Relaxed structures: In8GeSiO16

In In8GeSiO16 at 6 GPa, every Ge atom was replaced by Sn or Hf. Each began in the structure of In8GeSiO16, and the atoms and the lattice relaxed at 6 GPa within its symmetry.

In8SnSiO16 (P-1), at 6 GPa, relaxed in PBEsol (VASP):
{"group": "P-1", "cell": {"a": 6.336, "b": 6.378, "c": 8.503, "alpha": 79.18, "beta": 85.83, "gamma": 75.36}, "sites": [["In", "2i", 0.1519, 0.1183, 0.3628], ["In", "2i", 0.1557, 0.6221, 0.3654], ["In", "2i", 0.3331, 0.7317, 0.7537], ["In", "2i", 0.335, 0.2241, 0.7539], ["O", "2i", 0.0087, 0.9433, 0.2147], ["O", "2i", 0.0152, 0.5545, 0.7622], ["O", "2i", 0.1899, 0.3173, 0.529], ["O", "2i", 0.1904, 0.8224, 0.5295], ["O", "2i", 0.1999, 0.1744, 0.9844], ["O", "2i", 0.1999, 0.7332, 0.9841], ["O", "2i", 0.4612, 0.0691, 0.2693], ["O", "2i", 0.4661, 0.5664, 0.2644], ["Si", "1a", 0, 0, 0], ["Sn", "1c", 0, 0.5, 0]]}

In8HfSiO16 (P-1), at 6 GPa, relaxed in PBEsol (VASP):
{"group": "P-1", "cell": {"a": 6.339, "b": 6.377, "c": 8.537, "alpha": 79.24, "beta": 85.77, "gamma": 75.36}, "sites": [["Hf", "1c", 0, 0.5, 0], ["In", "2i", 0.1522, 0.1185, 0.3639], ["In", "2i", 0.1555, 0.621, 0.3666], ["In", "2i", 0.3331, 0.7326, 0.7526], ["In", "2i", 0.3366, 0.2231, 0.7537], ["O", "2i", 0.003, 0.5583, 0.7608], ["O", "2i", 0.0124, 0.943, 0.2133], ["O", "2i", 0.1911, 0.8223, 0.5294], ["O", "2i", 0.1914, 0.3158, 0.5314], ["O", "2i", 0.1961, 0.179, 0.9809], ["O", "2i", 0.1966, 0.7319, 0.9807], ["O", "2i", 0.4596, 0.0706, 0.2668], ["O", "2i", 0.466, 0.5663, 0.2635], ["Si", "1a", 0, 0, 0]]}
